Relaxed structures: LaYSi

Films of LaYSi with (100) faces were cut to different thicknesses. Each has the bulk's composition, and bare surfaces. Indices refer to the conventional cell of the ordered crystal (I4/mmm). The in-plane lattice was held at the bulk's, and all atoms relaxed.

The (100) surface of LaYSi (I4/mmm), 4.4 Å film, relaxed in PBEsol (VASP):
12
Lattice="4.4453 0 0 0 16.2566 0 0 0 15.2229" pbc="T T F"
Y 0 0 5.844
La 2.223 3.22 6.3
La 2.223 13.036 6.3
Y 0 8.128 6.846
Si 2.223 6.143 7.395
Si 2.223 10.114 7.395
Si 0 1.986 7.828
Si 0 14.271 7.828
Y 2.223 0 8.377
La 0 4.908 8.923
La 0 11.348 8.923
Y 2.223 8.128 9.378

The (100) surface of LaYSi (I4/mmm), 6.7 Å film, relaxed in PBEsol (VASP):
18
Lattice="4.4453 0 0 0 16.2566 0 0 0 17.4457" pbc="T T F"
Y 0 8.128 6.037
Y 0 0 6.491
Si 2.223 6.17 6.65
Si 2.223 10.087 6.65
La 2.223 3.073 6.764
La 2.223 13.183 6.764
Y 2.223 0 8.723
Si 0 2.014 8.723
La 0 5.281 8.723
Y 2.223 8.128 8.723
La 0 10.976 8.723
Si 0 14.242 8.723
La 2.223 3.073 10.682
La 2.223 13.183 10.682
Si 2.223 6.17 10.796
Si 2.223 10.087 10.796
Y 0 0 10.955
Y 0 8.128 11.409

The (100) surface of LaYSi (I4/mmm), 8.9 Å film, relaxed in PBEsol (VASP):
24
Lattice="4.4453 0 0 0 16.2566 0 0 0 19.6686" pbc="T T F"
Y 0 0 5.981
La 2.223 3.228 6.412
La 2.223 13.029 6.412
Y 0 8.128 6.697
Si 2.223 6.143 7.21
Si 2.223 10.113 7.21
Si 0 2.068 8.136
Si 0 14.188 8.136
Y 2.223 0 8.178
La 0 5.18 9.111
La 0 11.077 9.111
Y 2.223 8.128 9.248
Y 0 0 10.421
La 2.223 2.948 10.558
La 2.223 13.308 10.558
Si 2.223 6.06 11.533
Y 0 8.128 11.49
Si 2.223 10.197 11.533
Si 0 1.985 12.458
Si 0 14.272 12.458
Y 2.223 0 12.972
La 0 4.9 13.257
La 0 11.356 13.257
Y 2.223 8.128 13.688
